Relaxed structures: ScCo2

In ScCo2, every Co atom was replaced by Al or Ni. Each began in the structure of ScCo2, and the atoms and the lattice relaxed within its symmetry.

ScAl2 (Fd-3m), relaxed in PBE (VASP):
{"group": "Fd-3m", "origin": 2, "cell": {"a": 7.588}, "sites": [["Al", "16c", 0, 0, 0], ["Sc", "8b", 0.125, 0.125, 0.625]]}

ScAl2 (Fd-3m), held on the lattice of ScCo2, relaxed in PBE (VASP):
{"group": "Fd-3m", "origin": 2, "cell": {"a": 6.89}, "sites": [["Al", "16c", 0, 0, 0], ["Sc", "8b", 0.125, 0.125, 0.625]]}
